Relaxed structures: In3Ga2Al2As7

One point defect at a time was put into In3Ga2Al2As7: Ga vacancy (site 1 of 2); As-on-Ga antisite (site 2 of 2); In vacancy (site 1 of 3). The perfect cell has 28 atoms. Its lattice was held, and the atoms relaxed.

In3Ga2Al2As7 (P1), relaxed in r2SCAN+D4:
28
Lattice="0 -8.24 0 -9.0066 -2.06 0.0148 -5.199 2.06 -9.3584" pbc="T T T"
As -9.483 -4.12 -8.326
As -9.483 0 -8.326
Al -10.843 -6.18 -8.078
Al -10.843 -2.06 -8.078
As -6.315 -6.181 -6.991
As -6.315 -2.061 -6.991
Ga -7.637 -4.12 -6.682
Ga -7.637 0 -6.682
As -11.787 -6.18 -5.829
As -11.787 -2.06 -5.829
In -4.288 -6.18 -5.337
In -4.288 -2.06 -5.337
As -8.356 -8.239 -4.328
As -8.356 -4.119 -4.328
In -9.922 -6.179 -4.002
In -9.922 -2.059 -4.002
As -5.218 -6.181 -2.88
As -5.218 -2.061 -2.88
Al -6.562 -8.241 -2.651
Al -6.562 -4.121 -2.651
As -2.049 -4.121 -1.649
As -2.049 -0.001 -1.649
Ga -3.366 -6.181 -1.263
Ga -3.366 -2.061 -1.263
As -7.455 -8.239 -0.373
As -7.455 -4.119 -0.373
In -0.009 -8.239 -0.003
In -0.009 -4.119 -0.003

A neutral Ga vacancy (site 1 of 2) in In3Ga2Al2As7 (P1), 28-atom cell, relaxed in r2SCAN:
27
Lattice="-0.0002 -8.2698 -0.0001 -9.0416 -2.0677 0.0145 -5.2193 2.0672 -9.3892" pbc="T T T"
As -9.469 -4.137 -8.457
As -9.527 0.003 -8.37
Al -10.858 -6.168 -8.129
Al -10.852 -2.102 -8.127
As -6.338 -6.202 -7.022
As -6.335 -2.071 -7.02
Ga -7.704 -4.135 -6.734
Ga -7.681 -0.006 -6.703
As -11.808 -6.203 -5.849
As -11.792 -2.073 -5.837
In -4.294 -2.068 -5.357
In -4.302 -6.21 -5.328
As -8.392 -8.263 -4.328
As -8.367 -4.151 -4.33
In -9.989 -6.198 -3.947
In -9.97 -2.082 -3.919
As -5.24 -2.065 -2.89
As -5.089 -6.217 -2.817
Al -6.547 -8.232 -2.655
Al -6.516 -4.185 -2.652
As -2.198 -8.167 -1.625
As -2.18 -4.207 -1.638
Ga -3.345 -2.063 -1.289
As -7.499 -8.259 -0.373
As -7.495 -4.134 -0.382
In -0.066 -8.26 -0.062
In -0.078 -4.132 -0.063

A neutral Ga vacancy (site 1 of 2) in In3Ga2Al2As7 (P1), 28-atom cell, relaxed in PBEsol:
27
Lattice="-0.0004 -8.2585 -0.0004 -9.0104 -2.0651 0.0109 -5.205 2.0639 -9.3738" pbc="T T T"
As -9.396 -4.127 -8.549
As -9.501 0.002 -8.37
Al -10.811 -6.139 -8.129
Al -10.818 -2.116 -8.132
As -6.319 -6.189 -7.002
As -6.319 -2.07 -7.006
Ga -7.706 -4.128 -6.735
Ga -7.665 -0.004 -6.697
As -11.762 -6.196 -5.842
As -11.738 -2.068 -5.827
In -4.289 -6.201 -5.301
In -4.274 -2.064 -5.347
As -8.361 -8.244 -4.316
As -8.349 -4.151 -4.319
In -9.972 -6.194 -3.912
In -9.936 -2.074 -3.886
As -5.215 -2.063 -2.883
Al -6.503 -8.199 -2.654
As -4.972 -6.208 -2.749
Al -6.477 -4.2 -2.657
As -2.244 -8.094 -1.608
As -2.245 -4.284 -1.62
Ga -3.303 -2.064 -1.297
As -7.481 -8.245 -0.378
As -7.491 -4.133 -0.397
In -0.086 -8.244 -0.071
In -0.109 -4.134 -0.078

A neutral Ga vacancy (site 1 of 2) in In3Ga2Al2As7 (P1), 28-atom cell, relaxed in r2SCAN+D4:
27
Lattice="0 -8.24 0 -9.0066 -2.06 0.0148 -5.199 2.06 -9.3584" pbc="T T T"
As -9.424 -4.12 -8.45
As -9.491 0.003 -8.344
Al -10.812 -6.142 -8.106
Al -10.81 -2.096 -8.106
As -6.314 -6.178 -6.997
As -6.312 -2.063 -6.994
Ga -7.68 -4.12 -6.714
Ga -7.653 -0.005 -6.681
As -11.759 -6.182 -5.833
As -11.74 -2.064 -5.82
In -4.286 -6.187 -5.306
In -4.274 -2.06 -5.339
As -8.354 -8.231 -4.311
As -8.336 -4.138 -4.312
In -9.955 -6.178 -3.927
In -9.93 -2.071 -3.9
As -5.218 -2.057 -2.88
As -5.044 -6.193 -2.791
Al -6.514 -8.196 -2.645
Al -6.486 -4.173 -2.644
As -2.203 -8.124 -1.617
As -2.19 -4.211 -1.629
Ga -3.328 -2.057 -1.285
As -7.47 -8.229 -0.373
As -7.472 -4.12 -0.384
In -0.071 -8.228 -0.064
In -0.086 -4.121 -0.065

A neutral As-on-Ga antisite (site 2 of 2) in In3Ga2Al2As7 (P1), 28-atom cell, relaxed in r2SCAN:
28
Lattice="-0.0002 -8.2698 -0.0001 -9.0416 -2.0677 0.0145 -5.2193 2.0672 -9.3892" pbc="T T T"
As -9.628 -0.005 -8.482
As -9.525 -4.134 -8.356
Al -10.894 -6.196 -8.096
Al -10.911 -2.077 -8.13
As -6.277 -6.12 -7.017
As -6.283 -2.141 -7.032
Ga -7.682 -4.13 -6.702
As -7.677 0 -6.68
As -11.821 -2.059 -5.856
As -11.785 -6.206 -5.826
In -4.267 -2.076 -5.366
In -4.271 -6.188 -5.334
As -8.381 -4.129 -4.342
As -8.397 -8.278 -4.18
In -9.939 -6.192 -3.987
In -9.969 -2.081 -4.002
As -5.239 -6.201 -2.887
As -5.242 -2.072 -2.931
Al -6.584 -4.132 -2.662
Al -6.554 -8.276 -2.598
As -2.085 -4.134 -1.66
As -2.074 -0.007 -1.649
Ga -3.386 -6.205 -1.269
Ga -3.403 -2.071 -1.315
As -7.512 -4.145 -0.39
As -7.486 -8.259 -0.345
In -0.031 -4.142 -0.048
In -9.047 -2.06 -0.014

A neutral As-on-Ga antisite (site 2 of 2) in In3Ga2Al2As7 (P1), 28-atom cell, relaxed in PBEsol:
28
Lattice="-0.0004 -8.2585 -0.0004 -9.0104 -2.0651 0.0109 -5.205 2.0639 -9.3738" pbc="T T T"
As -9.584 -0.005 -8.46
As -9.494 -4.129 -8.346
Al -10.86 -6.187 -8.084
Al -10.875 -2.075 -8.118
As -6.266 -6.119 -7.006
As -6.267 -2.134 -7.022
Ga -7.66 -4.124 -6.693
As -7.655 -0.002 -6.674
As -11.755 -6.197 -5.817
As -11.787 -2.055 -5.846
In -4.259 -2.07 -5.356
In -4.264 -6.18 -5.325
As -8.357 -4.123 -4.338
As -8.37 -8.267 -4.192
In -9.906 -6.184 -3.988
In -9.936 -2.077 -4.001
As -5.22 -6.193 -2.884
As -5.219 -2.07 -2.924
Al -6.562 -4.126 -2.66
Al -6.531 -8.266 -2.598
As -2.073 -4.132 -1.661
As -2.062 -0.005 -1.649
Ga -3.371 -6.197 -1.268
Ga -3.38 -2.069 -1.312
As -7.49 -4.138 -0.39
As -7.467 -8.25 -0.346
In -0.03 -4.136 -0.047
In -9.018 -2.059 -0.015

A neutral As-on-Ga antisite (site 2 of 2) in In3Ga2Al2As7 (P1), 28-atom cell, relaxed in r2SCAN+D4:
28
Lattice="0 -8.24 0 -9.0066 -2.06 0.0148 -5.199 2.06 -9.3584" pbc="T T T"
As -9.59 -0.005 -8.455
As -9.489 -4.118 -8.328
Al -10.85 -6.174 -8.069
Al -10.868 -2.069 -8.105
As -6.256 -6.098 -6.994
As -6.26 -2.133 -7.009
Ga -7.655 -4.114 -6.68
As -7.649 0 -6.657
As -11.738 -6.185 -5.807
As -11.776 -2.051 -5.84
In -4.256 -6.166 -5.314
In -4.25 -2.069 -5.349
As -8.348 -4.112 -4.327
As -8.362 -8.248 -4.164
In -9.899 -6.169 -3.972
In -9.932 -2.072 -3.99
As -5.218 -6.178 -2.876
As -5.219 -2.064 -2.922
Al -6.558 -4.116 -2.654
Al -6.525 -8.247 -2.587
As -2.078 -4.12 -1.655
As -2.066 -0.006 -1.644
Ga -3.372 -6.182 -1.263
Ga -3.388 -2.063 -1.311
As -7.483 -4.13 -0.39
As -7.456 -8.23 -0.342
In -0.031 -4.127 -0.048
In -9.013 -2.053 -0.013

A neutral In vacancy (site 1 of 3) in In3Ga2Al2As7 (P1), 28-atom cell, relaxed in r2SCAN:
27
Lattice="-0.0002 -8.2698 -0.0001 -9.0416 -2.0677 0.0145 -5.2193 2.0672 -9.3892" pbc="T T T"
As -9.557 -4.122 -8.381
As -9.544 -0.011 -8.346
Al -10.935 -6.208 -8.181
Al -10.941 -2.055 -8.115
As -6.346 -6.207 -7.324
As -6.353 -2.068 -7.038
Ga -7.665 -4.174 -6.751
Ga -7.657 0.04 -6.742
As -11.832 -6.204 -5.877
As -11.801 -2.057 -5.779
In -4.379 -6.201 -5.505
In -4.319 -2.061 -5.37
As -8.36 -8.26 -4.341
As -8.352 -4.147 -4.337
In -9.977 -6.205 -4.011
In -9.933 -2.065 -3.848
As -5.213 -6.215 -2.945
As -5.205 -2.055 -2.886
Al -6.586 -8.268 -2.594
Al -6.569 -4.131 -2.57
As -2.052 -4.133 -1.633
As -1.903 -0.001 -1.359
Ga -3.34 -6.241 -1.277
Ga -3.342 -2.027 -1.24
As -7.595 -8.462 -0.364
As -7.591 -3.962 -0.331
In -8.99 -6.216 -0.008

A neutral In vacancy (site 1 of 3) in In3Ga2Al2As7 (P1), 28-atom cell, relaxed in PBEsol:
27
Lattice="-0.0004 -8.2585 -0.0004 -9.0104 -2.0651 0.0109 -5.205 2.0639 -9.3738" pbc="T T T"
As -9.541 -4.119 -8.378
As -9.509 -0.012 -8.334
Al -10.921 -6.21 -8.188
Al -10.927 -2.047 -8.117
As -6.289 -6.195 -7.386
As -6.338 -2.067 -7.037
Ga -7.636 -4.187 -6.755
Ga -7.614 0.061 -6.741
As -11.797 -6.202 -5.867
As -11.769 -2.046 -5.766
In -4.391 -6.191 -5.491
In -4.311 -2.059 -5.366
As -8.328 -8.252 -4.345
As -8.317 -4.141 -4.336
In -9.94 -6.197 -4.004
In -9.901 -2.063 -3.839
As -5.198 -6.208 -2.928
As -5.178 -2.051 -2.878
Al -6.574 -8.263 -2.573
Al -6.552 -4.12 -2.542
As -2.038 -4.129 -1.622
Ga -3.31 -6.252 -1.28
As -1.829 -0.001 -1.315
Ga -3.309 -2.008 -1.239
As -7.631 -8.522 -0.356
As -7.628 -3.879 -0.317
In -8.934 -6.206 -0.017

A neutral In vacancy (site 1 of 3) in In3Ga2Al2As7 (P1), 28-atom cell, relaxed in r2SCAN+D4:
27
Lattice="0 -8.24 0 -9.0066 -2.06 0.0148 -5.199 2.06 -9.3584" pbc="T T T"
As -9.53 -4.106 -8.356
As -9.509 -0.011 -8.318
Al -10.9 -6.189 -8.158
Al -10.907 -2.044 -8.089
As -6.319 -6.182 -7.321
As -6.328 -2.06 -7.021
Ga -7.638 -4.157 -6.736
Ga -7.626 0.041 -6.726
As -11.787 -6.182 -5.859
As -11.754 -2.047 -5.754
In -4.368 -6.178 -5.488
In -4.304 -2.053 -5.352
As -8.321 -8.23 -4.33
As -8.312 -4.134 -4.324
In -9.937 -6.183 -3.998
In -9.888 -2.057 -3.829
As -5.193 -6.193 -2.932
As -5.179 -2.047 -2.874
Al -6.561 -8.241 -2.58
Al -6.542 -4.113 -2.554
As -2.04 -4.119 -1.626
Ga -3.324 -6.219 -1.27
As -1.881 0 -1.338
Ga -3.322 -2.019 -1.23
As -7.582 -8.455 -0.361
As -7.578 -3.923 -0.326
In -8.943 -6.194 -0.012
